Relaxed structures: AgInSe2

In AgInSe2, one In atom in 8 was replaced by Cd, Sn or Pb. All runs used one cell of 32 atoms, in which the atoms and the lattice relaxed.

Cd substituting for In in AgInSe2 (I-42d), 1 in 8, relaxed in PBE (Quantum ESPRESSO):
{"group": "I-4", "cell": {"a": 8.722, "c": 24.067}, "sites": [["Ag", "4e", 0, 0, 0.2473], ["Ag", "4f", 0, 0.5, 0.5019], ["Ag", "8g", 0.2473, 0.7488, 0.6251], ["Cd", "2a", 0, 0, 0], ["In", "2b", 0, 0, 0.5], ["In", "2c", 0, 0.5, 0.25], ["In", "2d", 0, 0.5, 0.75], ["In", "8g", 0.2469, 0.253, 0.6243], ["Se", "8g", 0.0005, 0.7494, 0.9366], ["Se", "8g", 0.0018, 0.7509, 0.4375], ["Se", "8g", 0.0018, 0.2488, 0.689], ["Se", "8g", 0.0021, 0.2536, 0.1864]]}

Sn substituting for In in AgInSe2 (I-42d), 1 in 8, spin-polarized, relaxed in PBE (Quantum ESPRESSO):
{"group": "I-4", "cell": {"a": 8.787, "c": 24.023}, "sites": [["Ag", "4e", 0, 0, 0.2487], ["Ag", "4f", 0, 0.5, 0.0011], ["Ag", "8g", 0.2479, 0.7515, 0.1246], ["In", "2b", 0, 0, 0.5], ["In", "2c", 0, 0.5, 0.25], ["In", "2d", 0, 0.5, 0.75], ["In", "8g", 0.2454, 0.2467, 0.6265], ["Se", "8g", 0.0019, 0.753, 0.4372], ["Se", "8g", 0.0021, 0.7493, 0.6886], ["Se", "8g", 0.0041, 0.2533, 0.1871], ["Se", "8g", 0.0049, 0.7455, 0.9362], ["Sn", "2a", 0, 0, 0]]}

Pb substituting for In in AgInSe2 (I-42d), 1 in 8, spin-polarized, relaxed in PBE (Quantum ESPRESSO):
{"group": "I-4", "cell": {"a": 8.792, "c": 24.129}, "sites": [["Ag", "4e", 0, 0, 0.2469], ["Ag", "4f", 0, 0.5, 0.0016], ["Ag", "8g", 0.2483, 0.7508, 0.1254], ["In", "2b", 0, 0, 0.5], ["In", "2c", 0, 0.5, 0.25], ["In", "2d", 0, 0.5, 0.75], ["In", "8g", 0.2424, 0.2459, 0.6271], ["Pb", "2a", 0, 0, 0], ["Se", "8g", 0.0018, 0.7536, 0.437], ["Se", "8g", 0.0029, 0.7512, 0.6899], ["Se", "8g", 0.0048, 0.7367, 0.9336], ["Se", "8g", 0.0054, 0.2547, 0.1867]]}
